Crystal record: Sr4TeSe3 (Pmmm)

This crystal was derived from Ba4SSe3 (Pmmm) by replacing Ba by Sr, then replacing S by Te.

How was it computed?
r2SCAN: meta-GGA DFT (our DFT code), gave the structure
HSE06: hybrid DFT (VASP), at the r2SCAN geometry
PBEsol: plane-wave DFT (our DFT code), relaxed for itself
r2SCANh+SOC: hybrid DFT (our DFT code), at the r2SCAN geometry

Computing times, on virtual CPUs of a shared AMD EPYC server
Method | k-points | One run
r2SCAN (our DFT code) | 6×4×3 | 47 s on 1 CPU
PBEsol (our DFT code) | 6×4×3 | 31 s on 1 CPU
r2SCAN+D3(BJ) (our DFT code) | 6×4×3 | 31 s on 1 CPU
mTASK (VASP) | 6×4×3 | not given
r2SCANh+SOC (our DFT code) | 3×3×2 | 96 s on 4 CPUs
HSE06 (VASP) | 3×3×2 | not given
One run is the wall time to compute the 8-atom cell from scratch, at fixed geometry with those k-points, plus any analysis of its bands, orbitals and charges, which differs between methods.

r2SCANh is a global hybrid on r2SCAN.

What does the calculation predict?
Property | Method and value
Band gap (eV) | r2SCAN gives 2.41, HSE06 gives 2.79, PBEsol gives 1.79, r2SCANh+SOC gives 2.75
Formation energy (eV/atom) | r2SCAN gives −2.275, PBEsol gives −1.976
Volume per atom (Å³) | r2SCAN gives 32.60, PBEsol gives 31.34
Mean static permittivity | r2SCAN gives 11.1, PBEsol gives 12.1
Bulk modulus (GPa) | PBEsol gives 42
Harmonic-mean hole mass (m_e) | r2SCAN gives 0.46, PBEsol gives 0.39
Long-wavelength refractive index | r2SCAN gives 2.21, PBEsol gives 2.37

In r2SCAN the gap is nearly direct; the valence edge is mainly Te p and Se p; the conduction edge is mainly Sr d. mTASK in the program VASP disagrees on the band gap, giving 3.87 eV.

What is known of its stability?
At 0 K, r2SCAN finds no imaginary vibration at the zone centre.

Where are the atoms?
The crystal is orthorhombic (Pmmm). Its primitive cell in extended XYZ format, in Å:
8
Lattice="4.5065 0 0 0 6.4015 0 0 0 9.041" pbc="T T T"
Te 0 3.201 4.521
Se 0 3.201 0
Se 2.253 0 2.229
Se 2.253 0 6.812
Sr 0 0 0
Sr 0 0 4.521
Sr 2.253 3.201 2.141
Sr 2.253 3.201 6.9